VWRuC (P-6m2)

This crystal was modelled from TiWRuC (P-6m2; itself made from Nb2AlC by substitution) by replacing Ti by V.

Structure relaxed by r2SCAN in our DFT code. Relaxed separately: the hybrid HSE06 (our DFT code).

Computing times, on virtual CPUs of a shared AMD EPYC server
Method | k-points | One run
r2SCAN (our DFT code) | 14×14×3 | 54 s on 1 CPU
SCAN (VASP) | 14×14×3 | not given
OFR2 (VASP) | 14×14×3 | not given
HSE06 (our DFT code) | 11×11×3 | 55 s on 4 CPUs
One run is the wall time to compute the 8-atom cell from scratch, at fixed geometry with those k-points, plus any analysis of its bands, orbitals and charges, which differs between methods.

The formation energy's elemental references include diamond-cubic C. The resistivity is only the part that phonons cause in a perfect, ordered crystal, by the Boltzmann equation with harmonic phonons and no thermal expansion. In tests, half of 74 compounds measured 1.1 to 2 times r2SCAN's value, or 1.2 to 2.1 times PBEsol's, in part from their defects. A quarter measured more, carbides often several times as much, and a few about a third less than was computed. Spin-orbit coupling is left out, and can matter with W: in tests with Ta, W, Re, Ir and Pt, leaving it out put the resistivity 4 to 36% low. The mean over directions is the inverse of the mean conductivity, and is near a polycrystal's value. HSE06 tends to make a metal's bands too wide and its moments too large, so a GGA is often nearer to measurement.

data_VWRuC
_symmetry_space_group_name_H-M 'P-6m2'
_symmetry_Int_Tables_number 187
_cell_length_a 2.914
_cell_length_b 2.914
_cell_length_c 13.163
_cell_angle_alpha 90
_cell_angle_beta 90
_cell_angle_gamma 120
loop_
_atom_site_label
_atom_site_fract_x
_atom_site_fract_y
_atom_site_fract_z
C1 0 0 0.2616
V1 0.6667 0.3333 0.3433
Ru1 0.3333 0.6667 0.5
Ru2 0.6667 0.3333 0
W1 0.3333 0.6667 0.1647

At 0 K, r2SCAN finds no imaginary vibration in a supercell of 400 atoms.

Formation energy (eV/atom): r2SCAN gives −0.250, HSE06 gives −0.267
Volume per atom (Å³): r2SCAN gives 12.10, HSE06 gives 11.90
Resistivity from phonons at 300 K (mean over directions), in μΩ cm: r2SCAN gives 35.9

It has no band gap in r2SCAN, and the states at the Fermi level are mainly V d, Ru d and W d. It has none in HSE06 either.